Relaxed structures: MnFeCoNi5

In MnFeCoNi5, one Mn atom in 4 was replaced by Cr or Zn. All runs used one cell of 32 atoms, in which the atoms and the lattice relaxed.

Cr substituting for Mn in MnFeCoNi5 (P4/mmm), 1 in 4, spin-polarized, relaxed in PBEsol:
{"group": "I4/mmm", "cell": {"a": 6.954, "c": 14.104}, "sites": [["Co", "8f", 0.25, 0.25, 0.25], ["Cr", "2a", 0, 0, 0], ["Fe", "4d", 0, 0.5, 0.25], ["Fe", "4e", 0, 0, 0.2506], ["Mn", "2b", 0, 0, 0.5], ["Mn", "4c", 0, 0.5, 0], ["Ni", "8h", 0.2476, 0.2476, 0], ["Ni", "16n", 0, 0.2481, 0.1256], ["Ni", "16n", 0, 0.2504, 0.3737]]}

Zn substituting for Mn in MnFeCoNi5 (P4/mmm), 1 in 4, spin-polarized, relaxed in PBEsol:
{"group": "I4/mmm", "cell": {"a": 6.974, "c": 14.078}, "sites": [["Co", "8f", 0.25, 0.25, 0.25], ["Fe", "4d", 0, 0.5, 0.25], ["Fe", "4e", 0, 0, 0.2501], ["Mn", "2b", 0, 0, 0.5], ["Mn", "4c", 0, 0.5, 0], ["Ni", "8h", 0.2486, 0.2486, 0.5], ["Ni", "16n", 0, 0.2497, 0.3732], ["Ni", "16n", 0, 0.251, 0.1271], ["Zn", "2a", 0, 0, 0]]}
